Relaxed structures: HfNi2Si2

The amount of Bi in HfNi2Si2 was varied, by putting it in place of one Ni atom in cells of 45, 25 and 10 atoms. In each cell the atoms and the lattice relaxed.

Bi substituting for Ni in HfNi2Si2 (I4/mmm), 5.56% Bi, relaxed in r2SCAN:
{"group": "I-4m2", "cell": {"a": 11.262, "c": 9.761}, "sites": [["Bi", "2c", 0, 0.5, 0.25], ["Hf", "2b", 0, 0, 0.5], ["Hf", "8g", 0.1671, 0.1671, 0], ["Hf", "8i", 0, 0.3309, 0.5121], ["Ni", "2d", 0, 0.5, 0.75], ["Ni", "8h", 0.1663, 0.3337, 0.25], ["Ni", "8h", 0.168, 0.332, 0.75], ["Ni", "8i", 0, 0.164, 0.2551], ["Ni", "8i", 0, 0.1653, 0.7466], ["Si", "4e", 0, 0, 0.12], ["Si", "8i", 0, 0.3089, 0.1045], ["Si", "8i", 0, 0.3325, 0.8725], ["Si", "16j", 0.1661, 0.1678, 0.3812]]}

Bi substituting for Ni in HfNi2Si2 (I4/mmm), 5.56% Bi, relaxed in PBEsol:
{"group": "I-4m2", "cell": {"a": 11.221, "c": 9.748}, "sites": [["Bi", "2c", 0, 0.5, 0.25], ["Hf", "2b", 0, 0, 0.5], ["Hf", "8g", 0.1671, 0.1671, 0], ["Hf", "8i", 0, 0.3314, 0.511], ["Ni", "2d", 0, 0.5, 0.75], ["Ni", "8h", 0.1665, 0.3335, 0.25], ["Ni", "8h", 0.1679, 0.3321, 0.75], ["Ni", "8i", 0, 0.1637, 0.2559], ["Ni", "8i", 0, 0.1654, 0.7466], ["Si", "4e", 0, 0, 0.1199], ["Si", "8i", 0, 0.3085, 0.1047], ["Si", "8i", 0, 0.3327, 0.8729], ["Si", "16j", 0.1664, 0.1677, 0.3815]]}

Bi substituting for Ni in HfNi2Si2 (I4/mmm), 10% Bi, relaxed in r2SCAN:
{"group": "I-4", "cell": {"a": 8.435, "c": 9.894}, "sites": [["Bi", "2d", 0, 0.5, 0.75], ["Hf", "2b", 0, 0, 0.5], ["Hf", "8g", 0.0932, 0.7008, 0.0075], ["Ni", "2c", 0, 0.5, 0.25], ["Ni", "8g", 0.0986, 0.1994, 0.2445], ["Ni", "8g", 0.0992, 0.2001, 0.7534], ["Si", "4e", 0, 0, 0.1176], ["Si", "8g", 0.0995, 0.7013, 0.3735], ["Si", "8g", 0.1151, 0.7292, 0.6042]]}

Bi substituting for Ni in HfNi2Si2 (I4/mmm), 10% Bi, relaxed in PBEsol:
{"group": "I-4", "cell": {"a": 8.402, "c": 9.882}, "sites": [["Bi", "2d", 0, 0.5, 0.75], ["Hf", "2b", 0, 0, 0.5], ["Hf", "8g", 0.0934, 0.7004, 0.0066], ["Ni", "2c", 0, 0.5, 0.25], ["Ni", "8g", 0.099, 0.1995, 0.2433], ["Ni", "8g", 0.0993, 0.1998, 0.7533], ["Si", "4e", 0, 0, 0.1173], ["Si", "8g", 0.0985, 0.7015, 0.3738], ["Si", "8g", 0.1154, 0.7297, 0.6043]]}

Bi substituting for Ni in HfNi2Si2 (I4/mmm), 25% Bi, relaxed in r2SCAN:
10
Lattice="3.7648 -3.9989 0.748 3.7637 3.9951 -0.7384 1.8804 -3.0429 5.8693" pbc="T T T"
Hf 3.805 3.353 -0.213
Hf 3.807 -0.838 0.566
Si 5.718 1.327 0.557
Si 5.602 -2.598 1.678
Ni 3.881 1.542 1.707
Ni 5.641 -0.336 2.698
Ni 5.645 -4.34 3.445
Bi 3.717 -2.173 3.92
Si 7.519 -0.888 3.999
Si 7.521 -3.353 4.461

Bi substituting for Ni in HfNi2Si2 (I4/mmm), 25% Bi, relaxed in PBEsol:
10
Lattice="3.7303 -3.9762 0.7412 3.7335 3.9751 -0.7398 1.8569 -3.0226 5.8641" pbc="T T T"
Hf 3.772 3.327 -0.223
Hf 3.77 -0.82 0.55
Si 5.686 1.331 0.579
Si 5.537 -2.582 1.665
Ni 3.841 1.541 1.709
Ni 5.594 -0.328 2.676
Ni 5.591 -4.321 3.419
Bi 3.683 -2.162 3.925
Si 7.45 -0.879 3.997
Si 7.449 -3.333 4.453

Bi substituting for Ni in HfNi2Si2 (I4/mmm), 25% Bi, relaxed in r2SCAN+SOC:
10
Lattice="3.7568 -4.0011 0.7542 3.756 3.9987 -0.739 1.8803 -3.0473 5.884" pbc="T T T"
Hf 3.797 3.357 -0.214
Hf 3.801 -0.839 0.568
Si 5.704 1.329 0.551
Si 5.587 -2.599 1.696
Ni 3.873 1.545 1.711
Ni 5.636 -0.34 2.706
Ni 5.639 -4.344 3.452
Bi 3.704 -2.173 3.945
Si 7.509 -0.892 4.016
Si 7.51 -3.353 4.475

Bi substituting for Ni in HfNi2Si2 (I4/mmm), 25% Bi, relaxed in HSE06:
10
Lattice="3.7722 -3.9953 0.7431 3.7756 3.9936 -0.7458 1.8749 -3.0437 5.8586" pbc="T T T"
Hf 3.819 3.363 -0.222
Si 5.724 1.329 0.54
Hf 3.819 -0.843 0.563
Si 5.636 -2.594 1.673
Ni 3.909 1.543 1.695
Ni 5.644 -0.333 2.7
Ni 5.641 -4.337 3.444
Bi 3.718 -2.177 3.905
Si 7.52 -0.888 3.971
Si 7.521 -3.361 4.43
